Relaxed structures from a DFT study of a vacancy on Al's site in AlAs (F-43m)

They can include metastable forms, forms that only their symmetry keeps from distorting, and reference structures, such as a clean host or a free molecule. Many lattices were held, and may come from another functional.

A supercell with the defect (31 Al and 32 As atoms, charge -3), relaxed in r2SCAN:
63
Lattice="0 11.3537 0 -11.3537 0 0 0 0 11.3537" pbc="T T T"
Al -5.678 -0.001 -0.001
Al -5.678 5.676 0
Al -0.001 5.676 -0.001
Al -8.58 2.774 0.08
Al -2.776 8.578 0.08
As -10.046 1.308 1.308
As -1.311 10.044 1.309
As -4.234 1.413 1.414
As -1.415 4.233 1.414
As -7.098 4.256 1.411
As -9.94 7.12 1.413
As -4.257 7.096 1.411
As -7.121 9.939 1.413
Al -8.58 0.08 2.774
Al -11.274 2.774 2.774
Al -5.673 2.824 2.824
Al -8.53 5.681 2.824
Al -2.825 5.672 2.824
Al -5.683 8.529 2.824
Al -0.081 8.578 2.774
Al -2.776 11.273 2.775
As -1.415 1.414 4.233
As -9.94 9.939 4.233
As -7.098 1.411 4.256
As -9.943 4.256 4.256
As -4.255 4.253 4.253
As -7.101 7.099 4.253
As -1.412 7.097 4.256
As -4.258 9.941 4.256
Al -5.678 -0.001 5.676
Al -0.001 -0.001 5.676
Al -8.53 2.824 5.681
Al -2.825 2.824 5.672
Al -5.678 5.676 5.676
Al -0.001 5.676 5.676
Al -8.53 8.529 5.672
Al -2.825 8.529 5.681
As -9.94 1.413 7.12
As -4.258 1.411 7.097
As -7.101 4.253 7.099
As -1.412 4.256 7.097
As -9.943 7.097 7.097
As -4.255 7.099 7.099
As -7.098 9.941 7.097
As -1.415 9.939 7.12
Al -5.682 2.824 8.529
Al -8.53 5.672 8.529
Al -2.825 5.681 8.529
Al -5.673 8.529 8.529
Al -2.776 0.08 8.578
Al -0.081 2.774 8.578
Al -11.274 8.578 8.578
Al -8.58 11.273 8.578
As -7.121 1.413 9.939
As -9.94 4.233 9.939
As -4.258 4.256 9.941
As -7.098 7.097 9.942
As -1.415 7.12 9.939
As -4.234 9.939 9.939
As -1.311 1.309 10.044
As -10.046 10.044 10.044
Al -2.776 2.774 11.273
Al -8.58 8.578 11.272

A supercell with the defect (107 Al and 108 As atoms, charge -3), relaxed in r2SCAN:
215
Lattice="0 17.0306 0 -17.0306 0 0 0 0 17.0306" pbc="T T T"
Al -11.391 -0.001 0.001
Al -5.639 0.001 -0.001
Al -8.516 2.831 0
Al -0.001 5.639 0.001
Al -11.362 5.669 0.008
Al -14.2 8.515 0
Al -8.515 8.516 0.001
Al -2.831 8.516 0
Al -5.668 11.363 0.006
Al 0.001 11.392 -0.001
Al -8.515 14.2 0
Al -14.267 2.763 0.088
Al -2.762 14.269 0.082
As -15.734 1.297 1.304
As -1.292 15.739 1.292
As -9.943 1.416 1.417
As -4.222 1.415 1.413
As -1.414 4.222 1.414
As -12.778 4.252 1.41
As -7.091 4.252 1.42
As -15.614 7.088 1.417
As -9.934 7.097 1.419
As -4.252 7.091 1.42
As -12.778 9.939 1.42
As -7.096 9.935 1.418
As -1.416 9.943 1.416
As -15.616 12.808 1.413
As -9.939 12.778 1.42
As -4.251 12.78 1.406
As -12.809 15.616 1.414
As -7.088 15.615 1.416
Al -8.515 0 2.831
Al -14.263 0.086 2.767
Al -16.945 2.768 2.767
Al -11.369 2.837 2.838
Al -5.649 2.816 2.815
Al -2.815 5.649 2.815
Al -14.193 5.661 2.838
Al -8.513 5.671 2.835
Al -11.359 8.518 2.835
Al -5.67 8.514 2.834
Al 0 8.516 2.831
Al -14.215 11.382 2.815
Al -8.516 11.361 2.834
Al -2.835 11.372 2.835
Al -11.381 14.215 2.815
Al -5.658 14.195 2.835
Al -0.082 14.269 2.762
Al -2.762 16.949 2.762
As -1.413 1.415 4.222
As -15.616 15.618 4.222
As -12.776 1.409 4.256
As -7.091 1.42 4.252
As -15.621 4.255 4.256
As -9.934 4.256 4.257
As -4.252 4.252 4.252
As -12.774 7.096 4.257
As -7.094 7.095 4.256
As -1.42 7.091 4.252
As -15.611 9.94 4.252
As -9.936 9.937 4.256
As -4.255 9.936 4.255
As -12.779 12.779 4.252
As -7.094 12.776 4.255
As -1.406 12.78 4.251
As -9.939 15.611 4.252
As -4.251 15.624 4.251
Al 0.001 0.001 5.639
Al -2.815 2.816 5.649
Al -14.215 14.215 5.649
Al -11.36 0.006 5.67
Al -14.193 2.838 5.662
Al -8.513 2.834 5.671
Al -17.025 5.671 5.67
Al -11.356 5.674 5.675
Al -5.668 5.669 5.668
Al -14.196 8.518 5.671
Al -8.515 8.516 5.673
Al -2.834 8.514 5.67
Al -11.362 11.363 5.668
Al -5.673 11.358 5.673
Al -0.006 11.363 5.668
Al -8.516 14.197 5.67
Al -2.835 14.195 5.658
Al -5.668 17.025 5.668
As -15.614 1.417 7.089
As -9.934 1.419 7.098
As -4.252 1.42 7.091
As -12.774 4.256 7.098
As -7.094 4.257 7.094
As -1.42 4.252 7.091
As -15.612 7.097 7.098
As -9.934 7.096 7.096
As -4.256 7.095 7.094
As -12.774 9.936 7.094
As -7.095 9.936 7.095
As -1.418 9.935 7.096
As -15.611 12.778 7.091
As -9.936 12.774 7.094
As -4.255 12.776 7.094
As -12.778 15.611 7.091
As -7.096 15.613 7.096
As -1.416 15.615 7.088
Al -14.2 0 8.516
Al -8.515 -0.001 8.515
Al -2.831 0 8.515
Al -11.361 2.833 8.519
Al -5.671 2.834 8.513
Al 0 2.831 8.516
Al -14.197 5.67 8.519
Al -8.516 5.673 8.516
Al -2.835 5.671 8.513
Al -11.358 8.515 8.516
Al -5.673 8.516 8.515
Al -0.001 8.516 8.515
Al -14.196 11.36 8.513
Al -8.515 11.357 8.515
Al -2.834 11.361 8.516
Al -11.359 14.196 8.513
Al -5.67 14.197 8.516
Al 0 14.2 8.515
As -12.779 1.419 9.941
As -7.098 1.419 9.934
As -1.417 1.416 9.943
As -15.612 4.251 9.941
As -9.938 4.256 9.938
As -4.257 4.256 9.934
As -12.775 7.093 9.938
As -7.096 7.096 9.934
As -1.419 7.097 9.934
As -15.612 9.933 9.934
As -9.934 9.934 9.934
As -4.256 9.937 9.936
As -12.774 12.774 9.934
As -7.094 12.774 9.936
As -1.42 12.778 9.939
As -15.614 15.613 9.943
As -9.934 15.611 9.934
As -4.252 15.611 9.939
Al -5.67 0.006 11.36
Al -0.001 -0.001 11.391
Al -14.217 2.813 11.384
Al -8.519 2.833 11.361
Al -2.838 2.837 11.369
Al -11.364 5.667 11.364
Al -5.675 5.674 11.356
Al -0.008 5.669 11.362
Al -14.197 8.511 11.361
Al -8.516 8.515 11.358
Al -2.835 8.518 11.359
Al -17.025 11.36 11.36
Al -11.356 11.356 11.356
Al -5.668 11.363 11.362
Al -14.193 14.193 11.369
Al -8.513 14.196 11.359
Al -2.815 14.215 11.381
Al -11.362 17.023 11.362
As -15.62 1.411 12.811
As -9.941 1.419 12.779
As -4.256 1.409 12.776
As -12.781 4.249 12.781
As -7.098 4.256 12.774
As -1.41 4.252 12.778
As -15.612 7.089 12.779
As -9.938 7.093 12.775
As -4.257 7.096 12.774
As -12.774 9.933 12.774
As -7.094 9.936 12.774
As -1.42 9.939 12.778
As -15.621 12.775 12.776
As -9.934 12.774 12.774
As -4.252 12.779 12.779
As -12.778 15.62 12.778
As -7.091 15.611 12.778
As -1.414 15.616 12.809
Al -8.516 0 14.2
Al -11.384 2.813 14.217
Al -5.662 2.838 14.193
Al -14.217 5.646 14.217
Al -8.519 5.67 14.197
Al -2.838 5.661 14.193
Al -11.361 8.511 14.197
Al -5.671 8.518 14.196
Al 0 8.515 14.2
Al -14.193 11.368 14.193
Al -8.513 11.36 14.196
Al -2.815 11.382 14.215
Al -11.369 14.193 14.193
Al -5.649 14.215 14.215
Al -2.767 0.086 14.263
Al -0.088 2.763 14.267
Al -16.945 14.263 14.263
Al -14.267 16.943 14.267
As -12.811 1.411 15.62
As -7.089 1.417 15.614
As -15.62 4.219 15.62
As -9.941 4.251 15.612
As -4.256 4.255 15.621
As -12.779 7.089 15.612
As -7.098 7.097 15.612
As -1.417 7.088 15.614
As -15.614 9.942 15.614
As -9.933 9.933 15.612
As -4.252 9.94 15.611
As -12.776 12.775 15.621
As -7.091 12.778 15.611
As -1.413 12.808 15.616
As -9.943 15.613 15.614
As -4.222 15.618 15.616
As -1.304 1.297 15.734
As -15.734 15.727 15.734
Al -2.767 2.768 16.945
Al -14.263 14.263 16.945
Al -5.67 5.671 17.025
Al -11.36 11.36 17.025

A supercell with the defect (31 Al and 32 As atoms, charge -3), relaxed in HSE06 with r2SCAN's correction to the forces for the k-mesh:
63
Lattice="0 11.3524 0 -11.3524 0 0 0 0 11.3524" pbc="T T T"
Al -5.675 0 0
Al -5.676 5.677 -0.001
Al 0.001 5.677 0
Al -8.579 2.773 0.082
Al -2.772 8.581 0.083
As -10.053 1.299 1.301
As -1.298 10.054 1.298
As -4.232 1.413 1.414
As -1.414 4.231 1.414
As -7.098 4.255 1.412
As -9.939 7.12 1.414
As -4.256 7.097 1.412
As -7.121 9.938 1.414
Al -8.579 0.083 2.772
Al -11.269 2.773 2.772
Al -5.671 2.824 2.823
Al -8.529 5.682 2.823
Al -2.823 5.671 2.823
Al -5.681 8.529 2.823
Al -0.082 8.581 2.772
Al -2.772 11.27 2.772
As -1.414 1.413 4.232
As -9.939 9.938 4.232
As -7.098 1.411 4.255
As -9.941 4.255 4.255
As -4.254 4.253 4.254
As -7.1 7.099 4.254
As -1.412 7.097 4.255
As -4.256 9.94 4.255
Al -5.676 0.001 5.676
Al 0.001 0 5.676
Al -8.529 2.824 5.681
Al -2.823 2.824 5.671
Al -5.676 5.677 5.676
Al 0.001 5.677 5.676
Al -8.529 8.529 5.671
Al -2.823 8.529 5.681
As -9.939 1.413 7.121
As -4.256 1.411 7.098
As -7.1 4.253 7.1
As -1.412 4.255 7.098
As -9.941 7.097 7.098
As -4.254 7.099 7.1
As -7.098 9.94 7.098
As -1.414 9.938 7.121
Al -5.681 2.824 8.529
Al -8.528 5.672 8.529
Al -2.823 5.681 8.529
Al -5.671 8.529 8.529
Al -2.772 0.083 8.579
Al -0.082 2.773 8.579
Al -11.27 8.58 8.579
Al -8.579 11.27 8.579
As -7.121 1.413 9.94
As -9.939 4.231 9.939
As -4.256 4.254 9.942
As -7.098 7.097 9.942
As -1.414 7.12 9.94
As -4.232 9.938 9.94
As -1.301 1.299 10.053
As -10.053 10.051 10.053
Al -2.772 2.773 11.27
Al -8.579 8.58 11.27

A supercell with the defect (31 Al and 32 As atoms, charge -3), relaxed in PBEsol with r2SCAN's correction to the forces for the k-mesh:
63
Lattice="0 11.3638 0 -11.3638 0 0 0 0 11.3638" pbc="T T T"
Al -5.681 0 0
Al -5.681 5.682 0
Al 0 5.682 0
Al -8.598 2.766 0.087
Al -2.765 8.599 0.087
As -10.102 1.262 1.263
As -1.263 10.101 1.263
As -4.231 1.414 1.414
As -1.414 4.231 1.414
As -7.11 4.254 1.411
As -9.95 7.132 1.414
As -4.255 7.109 1.411
As -7.133 9.949 1.414
Al -8.598 0.088 2.765
Al -11.275 2.766 2.765
Al -5.676 2.825 2.824
Al -8.539 5.688 2.824
Al -2.824 5.676 2.824
Al -5.687 8.539 2.824
Al -0.087 8.599 2.765
Al -2.765 11.276 2.765
As -1.414 1.414 4.231
As -9.95 9.949 4.231
As -7.11 1.41 4.255
As -9.954 4.254 4.255
As -4.258 4.257 4.258
As -7.107 7.106 4.258
As -1.411 7.109 4.255
As -4.255 9.953 4.255
Al -5.681 0 5.681
Al 0 0 5.681
Al -8.539 2.825 5.687
Al -2.824 2.825 5.675
Al -5.681 5.682 5.681
Al 0 5.682 5.681
Al -8.539 8.539 5.675
Al -2.824 8.539 5.687
As -9.95 1.414 7.133
As -4.255 1.41 7.11
As -7.107 4.257 7.107
As -1.411 4.254 7.11
As -9.954 7.109 7.11
As -4.258 7.106 7.107
As -1.414 9.949 7.133
As -7.11 9.953 7.11
Al -5.687 2.825 8.538
Al -8.539 5.676 8.538
Al -2.824 5.688 8.538
Al -5.676 8.539 8.538
Al -2.765 0.088 8.598
Al -0.087 2.766 8.598
Al -11.275 8.599 8.598
Al -8.598 11.276 8.598
As -7.133 1.414 9.95
As -9.95 4.231 9.95
As -4.255 4.254 9.954
As -7.11 7.109 9.954
As -1.414 7.132 9.95
As -4.231 9.949 9.95
As -1.263 1.262 10.102
As -10.102 10.101 10.102
Al -2.765 2.766 11.275
Al -8.598 8.599 11.275
